Monoclinic Pd2Ni2SnSi3 from first principles

Pd2Ni2SnSi3 was derived from Pd2Ni2GeSi3 (Pm; itself made from NiSi by substitution) by replacing Ge by Sn.

Method
We optimised the atoms and lattice with plane-wave PBE in VASP, keeping the symmetry. For comparison we relaxed it with the machine-learned potential PET-OMat-S.

Computing times, on virtual CPUs of a shared server
Method | k-points | One run
PBE (VASP) | 7×12×7 | 2.4 min on 4 CPUs
PET-OMat-S | n/a | under 1 s on 1 CPU
One run is the wall time to compute the 8-atom cell from scratch, at fixed geometry with those k-points, plus any analysis of its bands, orbitals and charges, which differs between methods.

The density of states is a broadened average over interpolated bands, and can be 20% or more from the value at the Fermi level itself. The properties listed below are for a state with no moment on Ni.

Structure
The crystal is monoclinic (Pm). Its primitive cell in fractional coordinates:
a, b, c = 5.614, 3.531, 6.039 Å; α, β, γ = 90°, 89.41°, 90°
Si 0.7968 0.5 0.5777
Si 0.2047 0 0.4207
Si 0.32 0.5 0.8858
Ni 0.5014 0 0.6845
Ni 0.4776 0.5 0.3538
Sn 0.6629 0 0.096
Pd 0.009 0 0.787
Pd 0.0277 0.5 0.1944

Properties
Property | Method and value
Formation energy (eV/atom) | PBE gives −0.419, PET-OMat-S gives −0.405
Volume per atom (Å³) | PBE gives 14.96, PET-OMat-S gives 14.90
Bulk modulus (GPa) | PET-OMat-S gives 132
Density of states at E_F (states/eV per atom) | PBE gives 0.30

It has no band gap in PBE.

Stability
At 0 K, PET-OMat-S finds no imaginary vibration in a supercell of 64 atoms.